Relaxed structures: Pb2SnTiO6

Films of Pb2SnTiO6 with (100) faces were cut to different thicknesses. Each has the bulk's composition, and bare surfaces. The in-plane lattice was held at the bulk's, and all atoms relaxed.

The (100) surface of Pb2SnTiO6 (I4/m), 5.7 Å film, relaxed in PBE (VASP):
20
Lattice="8.1642 0 0 0 5.691 0 0 0 18.3289" pbc="T T F"
Pb 1.929 0 6.94
Pb 6.235 0 6.94
O 0 1.267 7.622
O 0 4.424 7.622
O 4.082 1.343 7.772
O 4.082 4.348 7.772
Ti 4.082 2.845 8.819
Sn 0 2.846 8.856
O 1.958 0 9.171
O 6.206 0 9.171
O 2.124 2.846 9.158
O 6.04 2.846 9.158
Ti 0 0 9.51
Sn 4.082 0 9.473
O 0 1.502 10.557
O 0 4.189 10.557
O 4.082 1.579 10.707
O 4.082 4.112 10.707
Pb 2.153 2.846 11.389
Pb 6.011 2.846 11.389

The (100) surface of Pb2SnTiO6 (I4/m), 8.5 Å film, relaxed in PBE (VASP):
30
Lattice="8.1642 0 0 0 5.691 0 0 0 21.1745" pbc="T T F"
O 0 1.28 6.568
O 4.082 4.388 6.738
Pb 2.041 0.177 7.536
Pb 6.124 0.177 7.536
O 2.129 2.693 7.843
O 6.035 2.693 7.843
Sn 0 2.776 7.845
Ti 4.082 3.077 7.886
O 0 4.614 8.743
O 4.082 1.052 8.782
O 4.082 3.932 9.52
O 0 1.652 9.579
Ti 0 0 10.587
O 1.957 0 10.587
Sn 4.082 0 10.587
O 6.207 0 10.587
Pb 2.034 2.846 10.587
Pb 6.131 2.846 10.587
O 0 4.039 11.596
O 4.082 1.759 11.655
O 0 1.077 12.431
O 4.082 4.639 12.392
Ti 4.082 2.614 13.289
Sn 0 2.915 13.329
O 2.129 2.998 13.332
O 6.035 2.998 13.332
Pb 2.041 5.514 13.638
Pb 6.124 5.514 13.638
O 4.082 1.303 14.436
O 0 4.411 14.606

The (100) surface of Pb2SnTiO6 (I4/m), 11.4 Å film, relaxed in PBE (VASP):
40
Lattice="8.1642 0 0 0 5.691 0 0 0 24.02" pbc="T T F"
O 0 1.246 6.527
O 4.082 4.397 6.743
Pb 2.022 0.161 7.52
Pb 6.143 0.161 7.52
Sn 0 2.746 7.806
O 2.134 2.669 7.813
O 6.03 2.669 7.813
Ti 4.082 3.078 7.886
O 0 4.543 8.734
O 4.082 1.069 8.78
O 0 1.579 9.518
O 4.082 3.939 9.518
Sn 4.082 0.051 10.545
Ti 0 0.038 10.628
Pb 2.003 2.931 10.615
Pb 6.162 2.931 10.615
O 1.973 5.585 10.599
O 6.191 5.585 10.599
O 0 4.006 11.717
O 4.082 1.734 11.8
O 0 1.112 12.219
O 4.082 4.531 12.303
Ti 4.082 2.807 13.392
O 2.109 2.951 13.421
O 6.055 2.951 13.421
Pb 2.08 5.605 13.405
Pb 6.085 5.605 13.405
Sn 0 2.795 13.475
O 4.082 1.266 14.502
O 0 4.598 14.502
O 0 1.776 15.24
O 4.082 3.993 15.286
Ti 0 5.459 16.134
Sn 4.082 0.1 16.214
O 1.948 0.177 16.207
O 6.216 0.177 16.207
Pb 2.06 2.685 16.5
Pb 6.104 2.685 16.5
O 0 4.139 17.277
O 4.082 1.599 17.493
